Relaxed structures: TiSnS4

In TiSnS4, every Ti atom was replaced by V, Zr or Hf. Each began in the structure of TiSnS4, and the atoms and the lattice relaxed within its symmetry.

ZrSnS4 (Imma), relaxed in PBE:
{"group": "Imma", "cell": {"a": 7.395, "b": 7.423, "c": 10.698}, "sites": [["S", "8h", 0, 0.0095, 0.2517], ["S", "8i", 0.2426, 0.25, 0.4961], ["Sn", "4b", 0, 0, 0.5], ["Zr", "4c", 0.25, 0.25, 0.25]]}

ZrSnS4 (Imma), held on the lattice of TiSnS4, relaxed in PBE:
{"group": "Imma", "cell": {"a": 6.982, "b": 7.446, "c": 10.398}, "sites": [["S", "8h", 0, 0.003, 0.2473], ["S", "8i", 0.2464, 0.25, 0.9994], ["Sn", "4b", 0, 0, 0.5], ["Zr", "4c", 0.25, 0.25, 0.25]]}
